Ti2SnN (R3m)

The starting structure is a calculated one from the Alexandria database (agm005103457).

How was it computed?
The geometry is from r2SCAN (our DFT code, 500 eV cutoff) under symmetry constraints. Values from the hybrid HSE06 (our DFT code) follow a separate relaxation.

Computing times, on virtual CPUs of a shared AMD EPYC server
Method | k-points | One run
r2SCAN (our DFT code) | 14×14×14 | 73 s on 1 CPU
r2SCAN+D3(BJ) (our DFT code) | 14×14×14 | 39 s on 1 CPU
OFR2 (VASP) | 14×14×14 | not given
HSE06 (our DFT code) | 11×11×11 | 42 s on 6 CPUs
HSE12s (our DFT code) | 11×11×11 | 45 s on 6 CPUs
PBEsol+DMFT (w2dynamics) | 16×16×16 | not given
One run is the wall time to compute the 4-atom cell from scratch, at fixed geometry with those k-points, plus any analysis of its bands, orbitals and charges, which differs between methods. DMFT's k-points and times are for primitive cells, which can have fewer atoms, and one run covers its bands and all the iterations of its loop.

The plasma energy is the unscreened one, from the bands' slopes on the Fermi surface, which was sampled on a fine grid of its own, and not on the k-mesh. It is not the plasmon's energy, which is shifted by transitions between bands. Among metals that have been measured, Drude fits to optical data mostly come within 10% of such values for simple and noble metals. They are up to about 40% lower for transition metals and their compounds, and lower still for strongly correlated ones. The mean over directions is a root mean square, and can be far from the value in any one direction: here the values in the basal plane and along c differ by a factor of up to 1.9. The resistivity is only the part that phonons cause in a perfect, ordered crystal, by the Boltzmann equation with harmonic phonons and no thermal expansion. In tests, half of 74 compounds measured 1.1 to 2 times r2SCAN's value, or 1.2 to 2.1 times PBEsol's, in part from their defects. A quarter measured more, carbides often several times as much, and a few about a third less than was computed. The mean over directions is the inverse of the mean conductivity, and is near a polycrystal's value. HSE06 tends to make a metal's bands too wide and its moments too large, so a GGA is often nearer to measurement.

What does the calculation predict?
Property | Method and value
Formation energy (eV/atom) | r2SCAN gives −1.150, HSE06 gives −1.102
Volume per atom (Å³) | r2SCAN gives 14.27, HSE06 gives 14.09
Resistivity from phonons at 300 K (mean over directions), in μΩ cm | r2SCAN gives 22.6
Drude plasma energy (mean over directions), in eV | r2SCAN gives 4.53

It has no band gap in r2SCAN, and the states at the Fermi level are mainly Ti d. It has none in HSE06 or HSE12s either. Dynamical mean-field theory (PBEsol+DMFT in w2dynamics; U = 4.6 eV and J = 0.57 eV on Ti d; a static U of 6 eV on N p) describes the paramagnet at 600 K. Such results depend on U and J, and some true Mott insulators stay metals. The paramagnet is a Fermi liquid. It has a mass enhancement of 1.2 and no large unscreened d moment.

What is known of its stability?
At 0 K, r2SCAN finds no imaginary vibration in a supercell of 500 atoms.

Where are the atoms?
The crystal is trigonal (R3m). Its primitive cell in POSCAR format:
Ti2SnN
1.0
3.0921 0 0
-1.5461 -2.6779 0
0 1.7852 -6.8942
N Ti Sn
1 2 1
Direct
0.6139 0.2278 0.8417
0.0011 0.0021 0.0032
0.2249 0.4499 0.6748
0.4454 0.8908 0.3363